Ho2Y3Fe5Al (Cmcm)

The starting structure is that of Y5Co5Ga (Cmcm), with the Y on one of its sites replaced by Ho, Co replaced by Fe, and Ga replaced by Al.

VASP relaxed the atoms and the lattice in PBE, with PBE PAW potentials (Al, Fe_pv, Y_sv, Ho_3), a 520 eV cutoff, Gaussian smearing of 0.1 eV and 7×7×2 k-points along the computed cell's own vectors. The spins are collinear and spin–orbit coupling is left out, so no moment has an orbital part. An atom's moment is the part within a sphere round it, so the atoms' moments needn't add up to the cell's. In a test, such moments on V to Ni lay typically 0.2 to 0.4 μB from measured ordered moments. In a test, a search of spin orders like the one below ended with antiparallel spins for three in four known antiferromagnets, and with parallel ones for seven in eight ferromagnets.

Computing times, on virtual CPUs of a shared Intel Xeon server
Method | k-points | Work | Runs | Total CPU time
PBE (VASP) | 7×7×2 | 1 cell of 22 atoms, relaxed | 5 | 80 h
A total includes any relaxation, mostly from another method's geometry, and further runs for band edges, spin states, other properties or references, whose cells and meshes can differ.

The 4f electrons of Ho are frozen in the core, as in Ho³⁺, so no computed moment includes theirs. By Hund's rules the free ion has 10 μB, from spin and orbit together, and a crystal's field can lower that. The PBE formation energy is against the pure elements, each relaxed by the same method, and has no fitted corrections. In a test on known compounds, such values lay typically 0.05 eV per atom from measured enthalpies, and over 0.18 in one case of ten. It doesn't show whether the crystal is stable against other compounds.

Property | Method and value
Net spin moment of the 22-atom cell, without the 4f electrons of Ho | PBE gives 2.00 μB
Formation energy | PBE gives −0.103 eV/atom
Volume | PBE gives 19.76 Å³ per atom

In PBE the state given has antiparallel spins that don't cancel, and no gap or one of under 0.1 eV. Its spins started with sizes of 3 μB on Fe. The crystal was first relaxed from a start with parallel spins, and two other patterns of signs were then tried at that geometry. The first state is the one given. The nearest other had antiparallel spins that cancel, and lay 20 meV per atom of Fe above it. An order that wasn't tried may lie lower. The relaxation kept the symmetry of the atoms and their starting spins. Any distortions of under 0.02 Å were then averaged out.

The crystal is orthorhombic (Cmcm). Its 22-atom cell in JSON:
{"lattice_angstrom": [[2.1128, -5.0615, 0.0], [2.1128, 5.0615, 0.0], [0.0, 0.0, 20.3218]], "species": ["Al", "Al", "Fe", "Fe", "Fe", "Fe", "Fe", "Fe", "Fe", "Fe", "Fe", "Fe", "Y", "Y", "Y", "Y", "Y", "Y", "Ho", "Ho", "Ho", "Ho"], "fractional": [[0.0, 0.0, 0.0], [0.0, 0.0, 0.5], [0.3149, 0.6851, 0.1522], [0.5738, 0.4262, 0.9425], [0.4033, 0.5967, 0.25], [0.4262, 0.5738, 0.4425], [0.5967, 0.4033, 0.75], [0.4262, 0.5738, 0.0575], [0.6851, 0.3149, 0.8478], [0.6851, 0.3149, 0.6522], [0.5738, 0.4262, 0.5575], [0.3149, 0.6851, 0.3478], [0.2844, 0.7156, 0.75], [0.0047, 0.9953, 0.3435], [0.7156, 0.2844, 0.25], [0.9953, 0.0047, 0.8435], [0.0047, 0.9953, 0.1565], [0.9953, 0.0047, 0.6565], [0.2864, 0.7136, 0.5659], [0.7136, 0.2864, 0.0659], [0.7136, 0.2864, 0.4341], [0.2864, 0.7136, 0.9341]]}

Spin moments in μB, without the 4f electrons of Ho, in the same order of atoms:
PBE: −0.03 −0.03 −0.37 1.44 −1.17 1.44 −1.17 1.44 −0.37 −0.37 1.44 −0.37 0.19 0.04 0.19 0.04 0.04 0.04 −0.14 −0.14 −0.14 −0.14